Relaxed structures: Sr2LaFe3O9

In Sr2LaFe3O9, every La atom was replaced by Sc or Y. Each began in the structure of Sr2LaFe3O9, and the atoms and the lattice relaxed within its symmetry.

Sr2LaFe3O9 (P-3m1), spin-polarized, relaxed in r2SCAN (VASP):
{"group": "P-3m1", "cell": {"a": 5.449, "c": 6.668}, "sites": [["Fe", "1b", 0, 0, 0.5], ["Fe", "2d", "1/3", "2/3", 0.8318], ["La", "1a", 0, 0, 0], ["O", "3e", 0, 0.5, 0], ["O", "6i", 0.1642, 0.3285, 0.6722], ["Sr", "2d", "1/3", "2/3", 0.3363]]}

Sr2LaFe3O9 (P-3m1), spin-polarized, relaxed in PBEsol (VASP):
{"group": "P-3m1", "cell": {"a": 5.373, "c": 6.576}, "sites": [["Fe", "1b", 0, 0, 0.5], ["Fe", "2d", "1/3", "2/3", 0.8317], ["La", "1a", 0, 0, 0], ["O", "3e", 0, 0.5, 0], ["O", "6i", 0.1643, 0.3286, 0.6719], ["Sr", "2d", "1/3", "2/3", 0.3364]]}

Sr2ScFe3O9 (P-3m1), spin-polarized, unstable to distortion according to a learned potential, relaxed in PBEsol (VASP):
{"group": "P-3m1", "cell": {"a": 5.327, "c": 6.429}, "sites": [["Fe", "1b", 0, 0, 0.5], ["Fe", "2d", "1/3", "2/3", 0.8353], ["O", "3e", 0, 0.5, 0], ["O", "6i", 0.1605, 0.3209, 0.6815], ["Sc", "1a", 0, 0, 0], ["Sr", "2d", "1/3", "2/3", 0.3313]]}

Sr2YFe3O9 (P-3m1), spin-polarized, unstable to distortion according to a learned potential, relaxed in PBEsol (VASP):
{"group": "P-3m1", "cell": {"a": 5.341, "c": 6.503}, "sites": [["Fe", "1b", 0, 0, 0.5], ["Fe", "2d", "1/3", "2/3", 0.8334], ["O", "3e", 0, 0.5, 0], ["O", "6i", 0.162, 0.3241, 0.6775], ["Sr", "2d", "1/3", "2/3", 0.3343], ["Y", "1a", 0, 0, 0]]}

Sr2ScFe3O9 (P-3m1), held on the lattice of Sr2LaFe3O9, spin-polarized, relaxed in r2SCAN (VASP):
{"group": "P-3m1", "cell": {"a": 5.449, "c": 6.668}, "sites": [["Fe", "1b", 0, 0, 0.5], ["Fe", "2d", "1/3", "2/3", 0.8346], ["O", "3e", 0, 0.5, 0], ["O", "6i", 0.1609, 0.3218, 0.682], ["Sc", "1a", 0, 0, 0], ["Sr", "2d", "1/3", "2/3", 0.3275]]}

Sr2ScFe3O9 (P-3m1), held on the lattice of Sr2LaFe3O9, spin-polarized, relaxed in PBEsol (VASP):
{"group": "P-3m1", "cell": {"a": 5.373, "c": 6.575}, "sites": [["Fe", "1b", 0, 0, 0.5], ["Fe", "2d", "1/3", "2/3", 0.8348], ["O", "3e", 0, 0.5, 0], ["O", "6i", 0.1607, 0.3214, 0.6815], ["Sc", "1a", 0, 0, 0], ["Sr", "2d", "1/3", "2/3", 0.3285]]}
